Computed properties of Zn2BiBr (P3m1)

Zn2BiBr was built from Zn2AsBr (P3m1; itself made from CdS by substitution) by replacing As by Bi.

Method
The geometry is from PBE+D3(BJ) (VASP, 450 eV cutoff) under symmetry constraints.

Computing times, on virtual CPUs of a shared server
Method | k-points | One run
PBE+D3(BJ) (VASP) | 10×10×5 | 76 s on 1 CPU
LAK (VASP) | 10×10×5 | 5.7 min on 2 CPUs
One run is the wall time to compute the 4-atom cell from scratch, at fixed geometry with those k-points, plus any analysis of its bands, orbitals and charges, which differs between methods.

A machine-learned potential finds that this structure, once disturbed, distorts and gains at least 46 meV per atom. The density of states is a broadened average over interpolated bands, and can be 20% or more from the value at the Fermi level itself. The formation energy's elemental references include the Br2 molecule. The Fermi velocity is from interpolated bands, which at times puts it 10 to 20% too low.

Structure
The crystal is trigonal (P3m1). Its primitive cell in JSON:
{"lattice_angstrom": [[4.5356, 0.0, 0.0], [-2.2678, 3.928, 0.0], [0.0, 0.0, 6.8527]], "species": ["Zn", "Zn", "Bi", "Br"], "fractional": [[0.0, 0.0, 0.5221], [0.6667, 0.3333, 0.954], [0.0, 0.0, 0.9067], [0.6667, 0.3333, 0.3713]]}

Properties
Property | PBE+D3(BJ)
Formation energy (eV/atom) | −0.099
Volume per atom (Å³) | 30.52
Density of states at E_F (states/eV per atom) | 0.18
Mean Fermi velocity (10⁵ m/s) | 4.2

It has no band gap in PBE+D3(BJ).

Stability
At 0 K, PBE+D3(BJ) in the program Quantum ESPRESSO finds no imaginary vibration at the zone centre.